Orthorhombic YFe10Ge2 from first principles

The starting structure is that of YFe10Si2 (Immm), with Si replaced by Ge.

VASP relaxed the atoms and the lattice in PBE, with PBE PAW potentials (Fe_pv, Ge_d, Y_sv), a 520 eV cutoff, Gaussian smearing of 0.1 eV and 6×6×6 k-points along the computed cell's own vectors. The spins are collinear and spin–orbit coupling is left out, so no moment has an orbital part. An atom's moment is the part within a sphere round it, so the atoms' moments needn't add up to the cell's. In a test, such moments on V to Ni lay typically 0.2 to 0.4 μB from measured ordered moments. In a test, a search of spin orders like the one below ended with antiparallel spins for three in four known antiferromagnets, and with parallel ones for seven in eight ferromagnets.

Computing times, on virtual CPUs of a shared server
Method | k-points | Work | Runs | Total CPU time
PBE (VASP) | 6×6×6 | 1 cell of 13 atoms, relaxed | 7 | 27 h
A total includes any relaxation, mostly from another method's geometry, and further runs for band edges, spin states, other properties or references, whose cells and meshes can differ.

The PBE formation energy is against the pure elements, each relaxed by the same method, and has no fitted corrections. In a test on known compounds, such values lay typically 0.05 eV per atom from measured enthalpies, and over 0.18 in one case of ten. It doesn't show whether the crystal is stable against other compounds.

Property | Method and value
Net spin moment of the 13-atom cell | PBE gives 21.09 μB
Formation energy | PBE gives −0.153 eV/atom
Volume | PBE gives 13.11 Å³ per atom

In PBE the state given has parallel spins, and no gap or one of under 0.1 eV. Its spins started with sizes of 3 μB on Fe. The crystal was first relaxed from a start with parallel spins, and two other patterns of signs were then tried at that geometry. The first state is the one given. The nearest other had antiparallel spins that cancel, and lay 38 meV per atom of Fe above it. An order that wasn't tried may lie lower. The relaxation kept the symmetry of the atoms and their starting spins. Any distortions of under 0.02 Å were then averaged out.

The crystal is orthorhombic, Immm (No. 71), with a = 4.770 Å, b = 8.414 Å, c = 8.495 Å. These and the sites are of the conventional cell, and the computed one has 13 atoms.

Element | Site | Position | Spin moment in PBE (μB)
Fe | 4g | 0, 0.3622, 0 | 2.45
Fe | 4i | 0, 0, 0.3545 | 2.47
Fe | 4j | 1/2, 0, 0.2220 | 2.24
Fe | 8k | 1/4, 1/4, 1/4 | 1.94
Ge | 4h | 1/2, 0.2286, 0 | −0.11
Y | 2a | 0, 0, 0 | −0.32